Relaxed structures: In4GaAlAs6

Biaxial strain was applied to In4GaAlAs6 in the (0001) plane. Positive strain is tensile. Indices refer to the conventional cell of the ordered crystal (P3m1). The atoms and the rest of the lattice relaxed, so that the only stress is the imposed one.

In4GaAlAs6 (P3m1), +0.8% biaxial strain in the (0001) plane, relaxed in LDA (VASP):
{"group": "P3m1", "cell": {"a": 4.207, "c": 20.377}, "sites": [["Al", "1a", 0, 0, 0.3714], ["As", "1a", 0, 0, 0.0095], ["As", "1a", 0, 0, 0.491], ["As", "1b", "1/3", "2/3", 0.3371], ["As", "1b", "1/3", "2/3", 0.836], ["As", "1c", "2/3", "1/3", 0.1636], ["As", "1c", "2/3", "1/3", 0.6635], ["Ga", "1c", "2/3", "1/3", 0.0443], ["In", "1a", 0, 0, 0.8811], ["In", "1b", "1/3", "2/3", 0.2084], ["In", "1b", "1/3", "2/3", 0.7083], ["In", "1c", "2/3", "1/3", 0.5358]]}

In4GaAlAs6 (P3m1), +1.6% biaxial strain in the (0001) plane, relaxed in LDA (VASP):
{"group": "P3m1", "cell": {"a": 4.24, "c": 20.269}, "sites": [["Al", "1a", 0, 0, 0.3712], ["As", "1a", 0, 0, 0.0097], ["As", "1a", 0, 0, 0.4915], ["As", "1b", "1/3", "2/3", 0.3374], ["As", "1b", "1/3", "2/3", 0.8364], ["As", "1c", "2/3", "1/3", 0.164], ["As", "1c", "2/3", "1/3", 0.664], ["Ga", "1c", "2/3", "1/3", 0.044], ["In", "1a", 0, 0, 0.8805], ["In", "1b", "1/3", "2/3", 0.2079], ["In", "1b", "1/3", "2/3", 0.7078], ["In", "1c", "2/3", "1/3", 0.5355]]}

In4GaAlAs6 (P3m1), +2.4% biaxial strain in the (0001) plane, relaxed in LDA (VASP):
{"group": "P3m1", "cell": {"a": 4.274, "c": 20.167}, "sites": [["Al", "1a", 0, 0, 0.3711], ["As", "1a", 0, 0, 0.0099], ["As", "1a", 0, 0, 0.492], ["As", "1b", "1/3", "2/3", 0.3377], ["As", "1b", "1/3", "2/3", 0.8367], ["As", "1c", "2/3", "1/3", 0.1644], ["As", "1c", "2/3", "1/3", 0.6645], ["Ga", "1c", "2/3", "1/3", 0.0437], ["In", "1a", 0, 0, 0.8799], ["In", "1b", "1/3", "2/3", 0.2075], ["In", "1b", "1/3", "2/3", 0.7074], ["In", "1c", "2/3", "1/3", 0.5352]]}

In4GaAlAs6 (P3m1), +2.4% biaxial strain in the (0001) plane, other dimensions held, relaxed in LDA (VASP):
{"group": "P3m1", "cell": {"a": 4.274, "c": 20.472}, "sites": [["Al", "1a", 0, 0, 0.3716], ["As", "1a", 0, 0, 0.0093], ["As", "1a", 0, 0, 0.4916], ["As", "1b", "1/3", "2/3", 0.3373], ["As", "1b", "1/3", "2/3", 0.8362], ["As", "1c", "2/3", "1/3", 0.164], ["As", "1c", "2/3", "1/3", 0.6639], ["Ga", "1c", "2/3", "1/3", 0.0443], ["In", "1a", 0, 0, 0.8805], ["In", "1b", "1/3", "2/3", 0.208], ["In", "1b", "1/3", "2/3", 0.7078], ["In", "1c", "2/3", "1/3", 0.5356]]}
